Tetragonal SrCoHgGa2 from first principles

This crystal was modelled from SrCoZnGa2 (P4/mmm) by replacing Zn by Hg.

Structure relaxed by r2SCAN in the program VASP. Also run on that structure: the hybrid HSE06 (VASP). Relaxed separately: PBEsol (VASP) and the machine-learned potential MACE-MPA-0.

Computing times, on virtual CPUs of a shared Intel Xeon server
Method | k-points | One run
r2SCAN (VASP) | 8×8×8 | 4.1 min on 2 CPUs
PBEsol (VASP) | 8×8×8 | 1.7 min on 1 CPU
revTPSS (VASP) | 8×8×8 | 4 min on 2 CPUs
TM (VASP) | 8×8×8 | 7.2 min on 4 CPUs
HSE06 (VASP) | 8×8×8 | 20 min on 16 CPUs
HSE03 (VASP) | 8×8×8 | 14 min on 16 CPUs
MACE-MPA-0 | n/a | under 1 s on 1 CPU
One run is the wall time to compute the 5-atom cell from scratch, at fixed geometry with those k-points, plus any analysis of its bands, orbitals and charges, which differs between methods. HSE06 (VASP) takes its exact exchange from every second k-point along each axis. HSE03 (VASP) takes its exact exchange from every second k-point along each axis.

A machine-learned potential finds that this structure, once disturbed, distorts and gains at least 23 meV per atom. The properties listed below are for a state with no moment on Co. Optical values are for the mean permittivity over polarisations, from direct transitions, broadened by 0.1 eV or more, and lack excitons, local fields and phonons. They have a k-mesh of their own (14×14×14), which can leave them a few per cent off. Free electrons have Gaussian fillings of 0.2 eV here, and an assumed damping of 0.1 eV. In tests on known metals, the reflectance of orange or red light was typically 5 points off, but up to 30 in coloured ones such as copper and gold. In tests on known crystals, the index and extinction at 193 nm were typically 0.1 off, and at times 0.6. HSE06 tends to make a metal's bands too wide and its moments too large, so a GGA is often nearer to measurement. The density of states is a broadened average over interpolated bands, and can be 20% or more from the value at the Fermi level itself.

The crystal is tetragonal, P4/mmm (No. 123), with a = 4.590 Å, c = 5.075 Å. Its sites are Co 1d (1/2, 1/2, 1/2); Hg 1c (1/2, 1/2, 0); Ga 2e (0, 1/2, 1/2); Sr 1a (0, 0, 0).

Property | Method and value
Formation energy (eV/atom) | r2SCAN gives −0.263, PBEsol gives −0.318, MACE-MPA-0 gives −0.295
Volume per atom (Å³) | r2SCAN gives 21.38, PBEsol gives 20.94, MACE-MPA-0 gives 21.96
Reflectance at 589 nm (%) | r2SCAN gives 54.4, PBEsol gives 56.3
Refractive index at 589 nm | r2SCAN gives 4.43, PBEsol gives 4.03
Extinction coefficient at 193 nm | r2SCAN gives 1.81, PBEsol gives 1.88
Bulk modulus (GPa) | MACE-MPA-0 gives 65
Density of states at E_F (states/eV per atom) | r2SCAN gives 0.59, HSE06 gives 0.40, PBEsol gives 0.59

It has no band gap in r2SCAN, and the states at the Fermi level are mainly Co d. It has none in HSE06 or HSE03 either.

At 0 K, MACE-MPA-0 finds it unstable, with imaginary vibration in a supercell of 40 atoms (down to 27i cm⁻¹).